Orthorhombic Y3MoC3 from first principles

The starting structure is a calculated one from the Alexandria database (agm005892761).

Structure relaxed by r2SCAN in our DFT code. Relaxed separately: PBEsol (our DFT code), the machine-learned potential PET-MAD-S 1.6 and the hybrid HSE06 (our DFT code).

Computing times, on virtual CPUs of a shared AMD EPYC server
Method | k-points | One run
r2SCAN (our DFT code) | 5×5×6 | 69 s on 1 CPU
r2SCAN (VASP) | 5×5×6 | not given
PBEsol (our DFT code) | 5×5×6 | 39 s on 1 CPU
MN15-L (VASP) | 5×5×6 | not given
r2SCAN+SOC (our DFT code) | 5×5×6 | 86 s on 2 CPUs
HSE06 (our DFT code) | 5×5×6 | 47 s on 6 CPUs
PET-MAD-S 1.6 | n/a | under 1 s on 1 CPU
One run is the wall time to compute the 14-atom cell from scratch, at fixed geometry with those k-points, plus any analysis of its bands, orbitals and charges, which differs between methods.

The formation energy's elemental references include diamond-cubic C. HSE06 tends to make a metal's bands too wide and its moments too large, so a GGA is often nearer to measurement. The density of states is a broadened average over interpolated bands, and can be 20% or more from the value at the Fermi level itself.

The crystal is orthorhombic (Cmcm). Its primitive cell in extended XYZ format, in Å:
14
Lattice="4.4128 -5.2833 0 4.4128 5.2833 0 0 0 5.1555" pbc="T T T"
C 4.413 3.973 3.867
C 4.413 -3.973 1.289
C 6.229 1.267 3.867
C 2.596 -1.267 1.289
C 6.229 -1.267 1.289
C 2.596 1.267 3.867
Y 4.413 -4.123 3.867
Y 4.413 4.123 1.289
Y 6.326 -1.228 3.867
Y 2.499 1.228 1.289
Y 6.326 1.228 1.289
Y 2.499 -1.228 3.867
Mo 4.413 2.022 3.867
Mo 4.413 -2.022 1.289

Property | Method and value
Formation energy (eV/atom) | r2SCAN gives −0.521, PBEsol gives −0.368, PET-MAD-S 1.6 gives −0.499, HSE06 gives −0.435
Bulk modulus (GPa) | PBEsol gives 121, PET-MAD-S 1.6 gives 101, HSE06 gives 122
Density of states within 0.4 eV of E_F (states/eV per atom) | r2SCAN gives 0.41, PBEsol gives 0.43, HSE06 gives 0.34
Shear modulus (GPa) | PBEsol gives 66, PET-MAD-S 1.6 gives 51, HSE06 gives 68

At 0 K, PBEsol finds no imaginary vibration at the zone centre.